Mg2ScNbO6 (Pmm2)

Mg2ScNbO6 was modelled from Sr2ScNbO6 (Pmm2; itself made from BaTiO3 by substitution) by replacing Sr by Ca, then replacing Ca by Mg.

We optimised the atoms and lattice with plane-wave PBEsol in Quantum ESPRESSO, keeping the symmetry. We then ran r2SCAN (VASP) on the result. For comparison we relaxed it with the machine-learned potential SevenNet-0.

Computing times, on virtual CPUs of a shared server
Method | k-points | One run
PBEsol (Quantum ESPRESSO) | 6×3×6 | 2.2 min on 2 CPUs
r2SCAN (VASP) | 6×3×6 | not given
SevenNet-0 | n/a | under 1 s on 1 CPU
One run is the wall time to compute the 10-atom cell from scratch, at fixed geometry with those k-points, plus any analysis of its bands, orbitals and charges, which differs between methods.

A machine-learned potential finds that this structure, once disturbed, distorts and gains at least 204 meV per atom.

Method | Band gap (eV) | Formation energy (eV/atom) | Volume per atom (Å³) | Harmonic-mean electron mass (m_e)
PBEsol | 2.56 | −2.703 | 13.49 | 0.484
SevenNet-0 | n/a | −2.625 | 14.18 | n/a
r2SCAN | 3.07 | n/a | n/a | n/a

In PBEsol the gap is indirect; the valence edge is mainly O p; the conduction edge is mainly Mg s and O s. Local-orbital PBE in the program CP2K has no result, as it failed a test of convergence.

At 0 K, SevenNet-0 finds it unstable, with imaginary vibration at the zone centre (down to 207i cm⁻¹).

The crystal is orthorhombic (Pmm2). Its primitive cell in POSCAR format:
Mg2ScNbO6
1.0
3.7035 0 0
0 7.6094 0
0 0 4.7867
O Sc Mg Nb
6 1 2 1
Direct
0.5 0 0.0679
0 0.2458 0.0299
0 0 0.5493
0.5 0.5 0.9718
0 0.7542 0.0299
0 0.5 0.4332
0 0.5 0.8337
0.5 0.2959 0.222
0.5 0.7041 0.222
0 0 0.9202

Mg has 6 O at 1.96 to 2.62 Å; Sc has 5 O at 1.92 to 2.15 Å; Nb has 5 O at 1.78 to 1.98 Å.